Ba2PbTi3O9 (P3m1)

Ba2PbTi3O9 was modelled from BaTiO3 (R3m) by replacing 33.3% of the Ba by Pb in an ordered pattern.

Method
The geometry is from PBE (VASP, 520 eV cutoff) under symmetry constraints. Single-point runs followed with the hybrid HSE06 (VASP) and TASK (GPAW). Values from the machine-learned potential MACE-MPA-0 follow a separate relaxation.

Computing times, on virtual CPUs of a shared server
Method | k-points | One run
PBE (VASP) | 5×5×4 | not given
TASK (GPAW) | 5×5×4 | 17 min on 8 CPUs
HSE06 (VASP) | 3×3×2 | not given
MACE-MPA-0 | n/a | 1.8 s on 1 CPU
One run is the wall time to compute the 15-atom cell from scratch, at fixed geometry with those k-points, plus any analysis of its bands, orbitals and charges, which differs between methods.

A machine-learned potential finds that this structure, once disturbed, distorts and gains at least 6 meV per atom. Spin-orbit coupling is left out of the properties listed below, though the crystal holds Pb.

Structure
The crystal is trigonal (P3m1). Its primitive cell in extended XYZ format, in Å:
15
Lattice="0 -4.9458 -2.8555 0 0 5.7109 -7.0682 0 0" pbc="T T T"
O -2.486 -1.633 0
O -4.874 -3.28 2.855
O -0.115 -4.918 0
O -2.486 -4.129 1.441
O -4.874 -0.833 1.442
O -0.115 -2.487 -1.403
O -2.486 -4.129 -1.441
O -4.874 -0.833 4.269
O -0.115 -2.487 1.403
Ti -3.362 0 0
Ti -5.834 -1.649 2.855
Ti -1.066 -3.297 0
Pb -6.828 0 0
Ba -2.325 -1.649 2.855
Ba -4.715 -3.297 0

Pb has 3 O at 2.57 Å.

Properties
Method | Band gap (eV) | Formation energy (eV/atom) | Volume per atom (Å³)
PBE | 2.56 | −2.836 | 13.31
HSE06 | 3.84 | n/a | n/a
MACE-MPA-0 | n/a | −2.977 | 13.30
TASK | 3.35 | n/a | n/a

In PBE the gap is indirect; the valence edge is mainly O p; the conduction edge is mainly Ti d.

Stability
At 0 K, MACE-MPA-0 finds it unstable against strain.